Relaxed structures: LaInN2

In LaInN2, every La atom was replaced by Sc, Y or Lu. Each began in the structure of LaInN2, and the atoms and the lattice relaxed within its symmetry.

LaInN2 (P4/mmm), unstable to distortion according to a learned potential, relaxed in PBEsol+D3(BJ) (VASP):
{"group": "P4/mmm", "cell": {"a": 3.535, "c": 4.902}, "sites": [["In", "1d", 0.5, 0.5, 0.5], ["La", "1a", 0, 0, 0], ["N", "1b", 0, 0, 0.5], ["N", "1c", 0.5, 0.5, 0]]}

LuInN2 (P4/mmm), relaxed in r2SCAN (VASP):
{"group": "P4/mmm", "cell": {"a": 3.334, "c": 4.734}, "sites": [["In", "1d", 0.5, 0.5, 0.5], ["Lu", "1a", 0, 0, 0], ["N", "1b", 0, 0, 0.5], ["N", "1c", 0.5, 0.5, 0]]}

LuInN2 (P4/mmm), relaxed in PBEsol (GPAW):
{"group": "P4/mmm", "cell": {"a": 3.311, "c": 4.71}, "sites": [["In", "1d", 0.5, 0.5, 0.5], ["Lu", "1a", 0, 0, 0], ["N", "1b", 0, 0, 0.5], ["N", "1c", 0.5, 0.5, 0]]}

LuInN2 (P4/mmm), relaxed in PBEsol+D3(BJ) (VASP):
{"group": "P4/mmm", "cell": {"a": 3.291, "c": 4.681}, "sites": [["In", "1d", 0.5, 0.5, 0.5], ["Lu", "1a", 0, 0, 0], ["N", "1b", 0, 0, 0.5], ["N", "1c", 0.5, 0.5, 0]]}

LuInN2 (P4/mmm), held on the lattice of LaInN2, relaxed in r2SCAN (VASP):
{"group": "P4/mmm", "cell": {"a": 3.587, "c": 4.978}, "sites": [["In", "1d", 0.5, 0.5, 0.5], ["Lu", "1a", 0, 0, 0], ["N", "1b", 0, 0, 0.5], ["N", "1c", 0.5, 0.5, 0]]}

LuInN2 (P4/mmm), held on the lattice of LaInN2, relaxed in PBEsol (GPAW):
{"group": "P4/mmm", "cell": {"a": 3.572, "c": 4.926}, "sites": [["In", "1d", 0.5, 0.5, 0.5], ["Lu", "1a", 0, 0, 0], ["N", "1b", 0, 0, 0.5], ["N", "1c", 0.5, 0.5, 0]]}
